Relaxed structures: SnTiMoTe6

Biaxial strain was applied to SnTiMoTe6 in the (001) plane. Positive strain is tensile. Indices refer to the conventional cell of the ordered crystal (Cm). The atoms and the rest of the lattice relaxed, so that the only stress is the imposed one.

SnTiMoTe6 (Cm), -1% biaxial strain in the (001) plane, relaxed in rev-vdW-DF2 (VASP):
{"group": "Cm", "cell": {"a": 14.552, "b": 3.695, "c": 9.246, "beta": 102.57}, "sites": [["Mo", "2a", 0.1405, 0.5, 0.3024], ["Sn", "2a", 0.3382, 0, 0.666], ["Te", "2a", 0.0031, 0, 0.3198], ["Te", "2a", 0.1598, 0.5, 0.0143], ["Te", "2a", 0.1695, 0.5, 0.6061], ["Te", "2a", 0.2865, 0, 0.3377], ["Te", "2a", 0.3776, 0, 0.9944], ["Te", "2a", 0.4995, 0.5, 0.7229], ["Ti", "2a", 0.0253, 0, 0.0364]]}

SnTiMoTe6 (Cm), -0.5% biaxial strain in the (001) plane, relaxed in rev-vdW-DF2 (VASP):
{"group": "Cm", "cell": {"a": 14.626, "b": 3.713, "c": 9.234, "beta": 102.74}, "sites": [["Mo", "2a", 0.1405, 0.5, 0.3029], ["Sn", "2a", 0.3385, 0, 0.666], ["Te", "2a", 0.0042, 0, 0.3203], ["Te", "2a", 0.1587, 0.5, 0.0139], ["Te", "2a", 0.1704, 0.5, 0.6069], ["Te", "2a", 0.2856, 0, 0.337], ["Te", "2a", 0.3782, 0, 0.9949], ["Te", "2a", 0.4989, 0.5, 0.7221], ["Ti", "2a", 0.0251, 0, 0.0361]]}

SnTiMoTe6 (Cm), +0.5% biaxial strain in the (001) plane, relaxed in rev-vdW-DF2 (VASP):
{"group": "Cm", "cell": {"a": 14.774, "b": 3.751, "c": 9.215, "beta": 103.14}, "sites": [["Mo", "2a", 0.1406, 0.5, 0.3037], ["Sn", "2a", 0.339, 0, 0.6659], ["Te", "2a", 0.0063, 0, 0.3212], ["Te", "2a", 0.1563, 0.5, 0.0131], ["Te", "2a", 0.1723, 0.5, 0.6084], ["Te", "2a", 0.2837, 0, 0.3358], ["Te", "2a", 0.3793, 0, 0.9958], ["Te", "2a", 0.4977, 0.5, 0.7207], ["Ti", "2a", 0.0247, 0, 0.0354]]}

SnTiMoTe6 (Cm), +1% biaxial strain in the (001) plane, relaxed in rev-vdW-DF2 (VASP):
{"group": "Cm", "cell": {"a": 14.849, "b": 3.769, "c": 9.208, "beta": 103.36}, "sites": [["Mo", "2a", 0.1407, 0.5, 0.3041], ["Sn", "2a", 0.3393, 0, 0.6658], ["Te", "2a", 0.0074, 0, 0.3217], ["Te", "2a", 0.1551, 0.5, 0.0127], ["Te", "2a", 0.1733, 0.5, 0.6092], ["Te", "2a", 0.2828, 0, 0.3352], ["Te", "2a", 0.3798, 0, 0.9961], ["Te", "2a", 0.4971, 0.5, 0.7201], ["Ti", "2a", 0.0244, 0, 0.035]]}

SnTiMoTe6 (Cm), +1% biaxial strain in the (001) plane, other dimensions held, relaxed in rev-vdW-DF2 (VASP):
{"group": "Cm", "cell": {"a": 14.853, "b": 3.769, "c": 9.229, "beta": 103.08}, "sites": [["Mo", "2a", 0.1411, 0.5, 0.3044], ["Sn", "2a", 0.3391, 0, 0.6658], ["Te", "2a", 0.0076, 0, 0.3214], ["Te", "2a", 0.1551, 0.5, 0.0131], ["Te", "2a", 0.1729, 0.5, 0.6085], ["Te", "2a", 0.283, 0, 0.3353], ["Te", "2a", 0.3799, 0, 0.9962], ["Te", "2a", 0.497, 0.5, 0.7204], ["Ti", "2a", 0.0243, 0, 0.0349]]}
